Relaxed structures: Li9Ge4

In Li9Ge4, a fraction x of the Ge atoms was replaced by Si. Every composition used one cell of 26 atoms with 8 of these sites, and the atoms and the lattice relaxed.

Li9Ge4 (P63/mmc), relaxed in PW91 (SIESTA):
{"group": "P6_3/mmc", "cell": {"a": 4.468, "c": 23.867}, "sites": [["Ge", "4e", 0, 0, 0.0547], ["Ge", "4f", "1/3", "2/3", 0.1989], ["Li", "2d", "1/3", "2/3", 0.75], ["Li", "4e", 0, 0, 0.1767], ["Li", "4f", "1/3", "2/3", 0.0925], ["Li", "4f", "1/3", "2/3", 0.5181], ["Li", "4f", "1/3", "2/3", 0.6325]]}

Li18Si3Ge5 (P3m1), relaxed in PW91 (SIESTA):
{"group": "P3m1", "cell": {"a": 4.45, "c": 23.694}, "sites": [["Ge", "1a", 0, 0, 0.0539], ["Ge", "1a", 0, 0, 0.4463], ["Ge", "1b", "1/3", "2/3", 0.2], ["Ge", "1c", "2/3", "1/3", 0.6989], ["Ge", "1c", "2/3", "1/3", 0.8012], ["Li", "1a", 0, 0, 0.1766], ["Li", "1a", 0, 0, 0.3233], ["Li", "1a", 0, 0, 0.6743], ["Li", "1a", 0, 0, 0.8257], ["Li", "1b", "1/3", "2/3", 0.0932], ["Li", "1b", "1/3", "2/3", 0.4066], ["Li", "1b", "1/3", "2/3", 0.5178], ["Li", "1b", "1/3", "2/3", 0.631], ["Li", "1b", "1/3", "2/3", 0.75], ["Li", "1b", "1/3", "2/3", 0.869], ["Li", "1b", "1/3", "2/3", 0.9821], ["Li", "1c", "2/3", "1/3", 0.0173], ["Li", "1c", "2/3", "1/3", 0.1326], ["Li", "1c", "2/3", "1/3", 0.2507], ["Li", "1c", "2/3", "1/3", 0.3665], ["Li", "1c", "2/3", "1/3", 0.4825], ["Li", "1c", "2/3", "1/3", 0.592], ["Li", "1c", "2/3", "1/3", 0.908], ["Si", "1a", 0, 0, 0.5529], ["Si", "1a", 0, 0, 0.9472], ["Si", "1b", "1/3", "2/3", 0.3002]]}

Li18Si5Ge3 (P3m1), relaxed in PW91 (SIESTA):
{"group": "P3m1", "cell": {"a": 4.438, "c": 23.577}, "sites": [["Ge", "1a", 0, 0, 0.5534], ["Ge", "1b", "1/3", "2/3", 0.1993], ["Ge", "1c", "2/3", "1/3", 0.8005], ["Li", "1a", 0, 0, 0.1736], ["Li", "1a", 0, 0, 0.3246], ["Li", "1a", 0, 0, 0.6775], ["Li", "1a", 0, 0, 0.8268], ["Li", "1b", "1/3", "2/3", 0.0923], ["Li", "1b", "1/3", "2/3", 0.4065], ["Li", "1b", "1/3", "2/3", 0.5167], ["Li", "1b", "1/3", "2/3", 0.6335], ["Li", "1b", "1/3", "2/3", 0.7501], ["Li", "1b", "1/3", "2/3", 0.8693], ["Li", "1b", "1/3", "2/3", 0.9829], ["Li", "1c", "2/3", "1/3", 0.017], ["Li", "1c", "2/3", "1/3", 0.1306], ["Li", "1c", "2/3", "1/3", 0.2501], ["Li", "1c", "2/3", "1/3", 0.3673], ["Li", "1c", "2/3", "1/3", 0.4814], ["Li", "1c", "2/3", "1/3", 0.5931], ["Li", "1c", "2/3", "1/3", 0.9075], ["Si", "1a", 0, 0, 0.0518], ["Si", "1a", 0, 0, 0.4465], ["Si", "1a", 0, 0, 0.948], ["Si", "1b", "1/3", "2/3", 0.2996], ["Si", "1c", "2/3", "1/3", 0.7]]}

Li18Si7Ge (P3m1), relaxed in PW91 (SIESTA):
{"group": "P3m1", "cell": {"a": 4.427, "c": 23.469}, "sites": [["Ge", "1b", "1/3", "2/3", 0.1997], ["Li", "1a", 0, 0, 0.1739], ["Li", "1a", 0, 0, 0.3258], ["Li", "1a", 0, 0, 0.6748], ["Li", "1a", 0, 0, 0.8251], ["Li", "1b", "1/3", "2/3", 0.0923], ["Li", "1b", "1/3", "2/3", 0.4075], ["Li", "1b", "1/3", "2/3", 0.5177], ["Li", "1b", "1/3", "2/3", 0.6324], ["Li", "1b", "1/3", "2/3", 0.75], ["Li", "1b", "1/3", "2/3", 0.8677], ["Li", "1b", "1/3", "2/3", 0.9822], ["Li", "1c", "2/3", "1/3", 0.0164], ["Li", "1c", "2/3", "1/3", 0.1308], ["Li", "1c", "2/3", "1/3", 0.2508], ["Li", "1c", "2/3", "1/3", 0.3683], ["Li", "1c", "2/3", "1/3", 0.4834], ["Li", "1c", "2/3", "1/3", 0.5938], ["Li", "1c", "2/3", "1/3", 0.9063], ["Si", "1a", 0, 0, 0.0517], ["Si", "1a", 0, 0, 0.4486], ["Si", "1a", 0, 0, 0.5526], ["Si", "1a", 0, 0, 0.9476], ["Si", "1b", "1/3", "2/3", 0.3004], ["Si", "1c", "2/3", "1/3", 0.701], ["Si", "1c", "2/3", "1/3", 0.7991]]}

Li9Si4 (P63/mmc), relaxed in PW91 (SIESTA):
{"group": "P6_3/mmc", "cell": {"a": 4.421, "c": 23.415}, "sites": [["Li", "2d", "1/3", "2/3", 0.75], ["Li", "4e", 0, 0, 0.1747], ["Li", "4f", "1/3", "2/3", 0.0934], ["Li", "4f", "1/3", "2/3", 0.5171], ["Li", "4f", "1/3", "2/3", 0.632], ["Si", "4e", 0, 0, 0.0521], ["Si", "4f", "1/3", "2/3", 0.2008]]}
